Relaxed structures: Ca

In pure Ca, a fraction x of the Ca atoms was replaced by Ag. Every composition used one cell of 4 atoms, and the atoms and the lattice relaxed.

Ca (Fm-3m), relaxed in PW91 (GPAW):
{"group": "Fm-3m", "cell": {"a": 5.512}, "sites": [["Ca", "4a", 0, 0, 0]]}

Ca3Ag (Pm-3m), unstable to distortion according to a learned potential, relaxed in PBE (VASP):
{"group": "Pm-3m", "cell": {"a": 5.062}, "sites": [["Ag", "1a", 0, 0, 0], ["Ca", "3c", 0, 0.5, 0.5]]}

Ca3Ag (Pm-3m), unstable to distortion according to a learned potential, relaxed in PW91 (GPAW):
{"group": "Pm-3m", "cell": {"a": 5.04}, "sites": [["Ag", "1a", 0, 0, 0], ["Ca", "3c", 0, 0.5, 0.5]]}

Ca3Ag (Pm-3m), unstable to distortion according to a learned potential, relaxed in r2SCAN (VASP):
{"group": "Pm-3m", "cell": {"a": 5.049}, "sites": [["Ag", "1a", 0, 0, 0], ["Ca", "3c", 0, 0.5, 0.5]]}

CaAg (P4/mmm), relaxed in PBE (VASP):
{"group": "P4/mmm", "cell": {"a": 3.718, "c": 3.732}, "sites": [["Ag", "1d", 0.5, 0.5, 0.5], ["Ca", "1a", 0, 0, 0]]}

CaAg (P4/mmm), relaxed in PW91 (GPAW):
{"group": "P4/mmm", "cell": {"a": 3.709, "c": 3.711}, "sites": [["Ag", "1d", 0.5, 0.5, 0.5], ["Ca", "1a", 0, 0, 0]]}

CaAg (P4/mmm), relaxed in r2SCAN (VASP):
{"group": "P4/mmm", "cell": {"a": 3.684, "c": 3.694}, "sites": [["Ag", "1d", 0.5, 0.5, 0.5], ["Ca", "1a", 0, 0, 0]]}

CaAg3 (Pm-3m), relaxed in PW91 (GPAW):
{"group": "Pm-3m", "cell": {"a": 4.388}, "sites": [["Ag", "3d", 0, 0, 0.5], ["Ca", "1b", 0.5, 0.5, 0.5]]}

CaAg3 (Pm-3m), relaxed in r2SCAN (VASP):
{"group": "Pm-3m", "cell": {"a": 4.353}, "sites": [["Ag", "3d", 0, 0, 0.5], ["Ca", "1b", 0.5, 0.5, 0.5]]}
